Relaxed structures: Sc2Nb2Fe2SiGe3

Biaxial strain was applied to Sc2Nb2Fe2SiGe3 in the (100) plane. Positive strain is tensile. Indices refer to the conventional cell of the ordered crystal (Cm). The atoms and the rest of the lattice relaxed, so that the only stress is the imposed one.

Sc2Nb2Fe2SiGe3 (Cm), relaxed in HSE06:
{"group": "Cm", "cell": {"a": 9.913, "b": 3.803, "c": 9.381, "beta": 117.69}, "sites": [["Fe", "2a", 0.2217, 0.5, 0.3793], ["Fe", "2a", 0.2862, 0, 0.6173], ["Ge", "2a", 0.021, 0.5, 0.8707], ["Ge", "2a", 0.1436, 0.5, 0.577], ["Ge", "2a", 0.4812, 0, 0.1328], ["Nb", "2a", 0.0061, 0, 0.3426], ["Nb", "2a", 0.4877, 0.5, 0.6569], ["Sc", "2a", 0.1896, 0, 0.1118], ["Sc", "2a", 0.3129, 0.5, 0.8908], ["Si", "2a", 0.35, 0, 0.4208]]}

Sc2Nb2Fe2SiGe3 (Cm), -1.5% biaxial strain in the (100) plane, relaxed in r2SCAN:
{"group": "Cm", "cell": {"a": 10.004, "b": 3.755, "c": 9.282, "beta": 117.11}, "sites": [["Fe", "2a", 0.2208, 0.5, 0.3752], ["Fe", "2a", 0.2864, 0, 0.622], ["Ge", "2a", 0.0203, 0.5, 0.8728], ["Ge", "2a", 0.1408, 0.5, 0.5751], ["Ge", "2a", 0.4817, 0, 0.1301], ["Nb", "2a", 0.0035, 0, 0.3393], ["Nb", "2a", 0.4902, 0.5, 0.66], ["Sc", "2a", 0.1911, 0, 0.1126], ["Sc", "2a", 0.3112, 0.5, 0.8898], ["Si", "2a", 0.3539, 0, 0.4233]]}

Sc2Nb2Fe2SiGe3 (Cm), -1.5% biaxial strain in the (100) plane, relaxed in PBEsol:
{"group": "Cm", "cell": {"a": 9.949, "b": 3.737, "c": 9.208, "beta": 117.04}, "sites": [["Fe", "2a", 0.2211, 0.5, 0.3748], ["Fe", "2a", 0.2856, 0, 0.6228], ["Ge", "2a", 0.0201, 0.5, 0.8725], ["Ge", "2a", 0.1401, 0.5, 0.5753], ["Ge", "2a", 0.4822, 0, 0.1301], ["Nb", "2a", 0.0028, 0, 0.3384], ["Nb", "2a", 0.4913, 0.5, 0.661], ["Sc", "2a", 0.1909, 0, 0.1118], ["Sc", "2a", 0.3115, 0.5, 0.8904], ["Si", "2a", 0.3545, 0, 0.423]]}

Sc2Nb2Fe2SiGe3 (Cm), -1.5% biaxial strain in the (100) plane, relaxed in HSE06:
{"group": "Cm", "cell": {"a": 9.958, "b": 3.746, "c": 9.241, "beta": 116.92}, "sites": [["Fe", "2a", 0.2211, 0.5, 0.3768], ["Fe", "2a", 0.287, 0, 0.6201], ["Ge", "2a", 0.0208, 0.5, 0.8725], ["Ge", "2a", 0.1423, 0.5, 0.5766], ["Ge", "2a", 0.4816, 0, 0.131], ["Nb", "2a", 0.0065, 0, 0.3419], ["Nb", "2a", 0.4868, 0.5, 0.6576], ["Sc", "2a", 0.1912, 0, 0.1122], ["Sc", "2a", 0.3113, 0.5, 0.8902], ["Si", "2a", 0.3514, 0, 0.4212]]}

Sc2Nb2Fe2SiGe3 (Cm), -0.75% biaxial strain in the (100) plane, relaxed in r2SCAN:
{"group": "Cm", "cell": {"a": 9.976, "b": 3.784, "c": 9.352, "beta": 117.48}, "sites": [["Fe", "2a", 0.2211, 0.5, 0.3764], ["Fe", "2a", 0.2862, 0, 0.6206], ["Ge", "2a", 0.0205, 0.5, 0.8719], ["Ge", "2a", 0.1416, 0.5, 0.5754], ["Ge", "2a", 0.4814, 0, 0.1309], ["Nb", "2a", 0.0036, 0, 0.3397], ["Nb", "2a", 0.4904, 0.5, 0.6597], ["Sc", "2a", 0.1902, 0, 0.1122], ["Sc", "2a", 0.312, 0.5, 0.8902], ["Si", "2a", 0.3531, 0, 0.423]]}

Sc2Nb2Fe2SiGe3 (Cm), -0.75% biaxial strain in the (100) plane, relaxed in PBEsol:
{"group": "Cm", "cell": {"a": 9.917, "b": 3.765, "c": 9.279, "beta": 117.4}, "sites": [["Fe", "2a", 0.2215, 0.5, 0.376], ["Fe", "2a", 0.2853, 0, 0.6214], ["Ge", "2a", 0.0203, 0.5, 0.8718], ["Ge", "2a", 0.1408, 0.5, 0.5756], ["Ge", "2a", 0.4819, 0, 0.1308], ["Nb", "2a", 0.0028, 0, 0.3386], ["Nb", "2a", 0.4916, 0.5, 0.6609], ["Sc", "2a", 0.19, 0, 0.1115], ["Sc", "2a", 0.3123, 0.5, 0.8907], ["Si", "2a", 0.3536, 0, 0.4227]]}

Sc2Nb2Fe2SiGe3 (Cm), -0.75% biaxial strain in the (100) plane, relaxed in HSE06:
{"group": "Cm", "cell": {"a": 9.934, "b": 3.774, "c": 9.312, "beta": 117.32}, "sites": [["Fe", "2a", 0.2214, 0.5, 0.3781], ["Fe", "2a", 0.2866, 0, 0.6187], ["Ge", "2a", 0.0208, 0.5, 0.8716], ["Ge", "2a", 0.143, 0.5, 0.5768], ["Ge", "2a", 0.4814, 0, 0.1319], ["Nb", "2a", 0.0063, 0, 0.3422], ["Nb", "2a", 0.4873, 0.5, 0.6573], ["Sc", "2a", 0.1905, 0, 0.112], ["Sc", "2a", 0.312, 0.5, 0.8905], ["Si", "2a", 0.3507, 0, 0.421]]}

Sc2Nb2Fe2SiGe3 (Cm), +0.75% biaxial strain in the (100) plane, relaxed in r2SCAN:
{"group": "Cm", "cell": {"a": 9.926, "b": 3.841, "c": 9.494, "beta": 118.2}, "sites": [["Fe", "2a", 0.2218, 0.5, 0.3789], ["Fe", "2a", 0.2855, 0, 0.6177], ["Ge", "2a", 0.0208, 0.5, 0.8701], ["Ge", "2a", 0.1431, 0.5, 0.5762], ["Ge", "2a", 0.4809, 0, 0.1327], ["Nb", "2a", 0.0037, 0, 0.3406], ["Nb", "2a", 0.4908, 0.5, 0.6591], ["Sc", "2a", 0.1884, 0, 0.1116], ["Sc", "2a", 0.3135, 0.5, 0.891], ["Si", "2a", 0.3515, 0, 0.4223]]}

Sc2Nb2Fe2SiGe3 (Cm), +0.75% biaxial strain in the (100) plane, relaxed in PBEsol:
{"group": "Cm", "cell": {"a": 9.861, "b": 3.822, "c": 9.419, "beta": 118.13}, "sites": [["Fe", "2a", 0.2223, 0.5, 0.3785], ["Fe", "2a", 0.2844, 0, 0.6186], ["Ge", "2a", 0.0204, 0.5, 0.8699], ["Ge", "2a", 0.1424, 0.5, 0.5763], ["Ge", "2a", 0.4815, 0, 0.1326], ["Nb", "2a", 0.0024, 0, 0.339], ["Nb", "2a", 0.4924, 0.5, 0.6606], ["Sc", "2a", 0.1883, 0, 0.1109], ["Sc", "2a", 0.3139, 0.5, 0.8915], ["Si", "2a", 0.352, 0, 0.4221]]}

Sc2Nb2Fe2SiGe3 (Cm), +0.75% biaxial strain in the (100) plane, relaxed in HSE06:
{"group": "Cm", "cell": {"a": 9.892, "b": 3.831, "c": 9.452, "beta": 118.04}, "sites": [["Fe", "2a", 0.222, 0.5, 0.3804], ["Fe", "2a", 0.2859, 0, 0.6159], ["Ge", "2a", 0.0212, 0.5, 0.8698], ["Ge", "2a", 0.1444, 0.5, 0.5773], ["Ge", "2a", 0.4809, 0, 0.1337], ["Nb", "2a", 0.0061, 0, 0.343], ["Nb", "2a", 0.4879, 0.5, 0.6565], ["Sc", "2a", 0.1887, 0, 0.1116], ["Sc", "2a", 0.3136, 0.5, 0.8911], ["Si", "2a", 0.3493, 0, 0.4206]]}

Sc2Nb2Fe2SiGe3 (Cm), +1.5% biaxial strain in the (100) plane, relaxed in r2SCAN:
{"group": "Cm", "cell": {"a": 9.904, "b": 3.87, "c": 9.564, "beta": 118.54}, "sites": [["Fe", "2a", 0.2223, 0.5, 0.3802], ["Fe", "2a", 0.285, 0, 0.6162], ["Ge", "2a", 0.0211, 0.5, 0.869], ["Ge", "2a", 0.1439, 0.5, 0.5766], ["Ge", "2a", 0.4805, 0, 0.1338], ["Nb", "2a", 0.0037, 0, 0.341], ["Nb", "2a", 0.4909, 0.5, 0.6587], ["Sc", "2a", 0.1875, 0, 0.1113], ["Sc", "2a", 0.3144, 0.5, 0.8914], ["Si", "2a", 0.3507, 0, 0.422]]}

Sc2Nb2Fe2SiGe3 (Cm), +1.5% biaxial strain in the (100) plane, relaxed in PBEsol:
{"group": "Cm", "cell": {"a": 9.836, "b": 3.851, "c": 9.489, "beta": 118.48}, "sites": [["Fe", "2a", 0.2229, 0.5, 0.3798], ["Fe", "2a", 0.2839, 0, 0.6172], ["Ge", "2a", 0.0206, 0.5, 0.869], ["Ge", "2a", 0.1431, 0.5, 0.5766], ["Ge", "2a", 0.4813, 0, 0.1335], ["Nb", "2a", 0.0022, 0, 0.3391], ["Nb", "2a", 0.4928, 0.5, 0.6606], ["Sc", "2a", 0.1874, 0, 0.1105], ["Sc", "2a", 0.3147, 0.5, 0.8918], ["Si", "2a", 0.3511, 0, 0.4218]]}

Sc2Nb2Fe2SiGe3 (Cm), +1.5% biaxial strain in the (100) plane, relaxed in HSE06:
{"group": "Cm", "cell": {"a": 9.874, "b": 3.86, "c": 9.523, "beta": 118.39}, "sites": [["Fe", "2a", 0.2224, 0.5, 0.3816], ["Fe", "2a", 0.2856, 0, 0.6145], ["Ge", "2a", 0.0214, 0.5, 0.8689], ["Ge", "2a", 0.1451, 0.5, 0.5776], ["Ge", "2a", 0.4806, 0, 0.1347], ["Nb", "2a", 0.0061, 0, 0.3435], ["Nb", "2a", 0.4882, 0.5, 0.6561], ["Sc", "2a", 0.1878, 0, 0.1114], ["Sc", "2a", 0.3144, 0.5, 0.8913], ["Si", "2a", 0.3486, 0, 0.4204]]}

Sc2Nb2Fe2SiGe3 (Cm), +1.5% biaxial strain in the (100) plane, other dimensions held, relaxed in r2SCAN:
{"group": "Cm", "cell": {"a": 9.982, "b": 3.87, "c": 9.564, "beta": 118.19}, "sites": [["Fe", "2a", 0.222, 0.5, 0.3797], ["Fe", "2a", 0.2855, 0, 0.6167], ["Ge", "2a", 0.0208, 0.5, 0.8687], ["Ge", "2a", 0.1437, 0.5, 0.5764], ["Ge", "2a", 0.4809, 0, 0.1341], ["Nb", "2a", 0.0045, 0, 0.3421], ["Nb", "2a", 0.4896, 0.5, 0.6573], ["Sc", "2a", 0.1878, 0, 0.1121], ["Sc", "2a", 0.3142, 0.5, 0.8907], ["Si", "2a", 0.351, 0, 0.4222]]}

Sc2Nb2Fe2SiGe3 (Cm), +1.5% biaxial strain in the (100) plane, other dimensions held, relaxed in PBEsol:
{"group": "Cm", "cell": {"a": 9.921, "b": 3.851, "c": 9.489, "beta": 118.13}, "sites": [["Fe", "2a", 0.2226, 0.5, 0.3793], ["Fe", "2a", 0.2843, 0, 0.6177], ["Ge", "2a", 0.0201, 0.5, 0.8686], ["Ge", "2a", 0.1428, 0.5, 0.5763], ["Ge", "2a", 0.4819, 0, 0.134], ["Nb", "2a", 0.0031, 0, 0.3403], ["Nb", "2a", 0.4914, 0.5, 0.6592], ["Sc", "2a", 0.1879, 0, 0.1114], ["Sc", "2a", 0.3143, 0.5, 0.8911], ["Si", "2a", 0.3516, 0, 0.4221]]}

Sc2Nb2Fe2SiGe3 (Cm), +1.5% biaxial strain in the (100) plane, other dimensions held, relaxed in HSE06:
{"group": "Cm", "cell": {"a": 9.945, "b": 3.86, "c": 9.523, "beta": 118.04}, "sites": [["Fe", "2a", 0.2222, 0.5, 0.3812], ["Fe", "2a", 0.2859, 0, 0.615], ["Ge", "2a", 0.0212, 0.5, 0.8686], ["Ge", "2a", 0.145, 0.5, 0.5775], ["Ge", "2a", 0.4808, 0, 0.1351], ["Nb", "2a", 0.0069, 0, 0.3446], ["Nb", "2a", 0.4869, 0.5, 0.6548], ["Sc", "2a", 0.1881, 0, 0.112], ["Sc", "2a", 0.3142, 0.5, 0.8907], ["Si", "2a", 0.3488, 0, 0.4204]]}
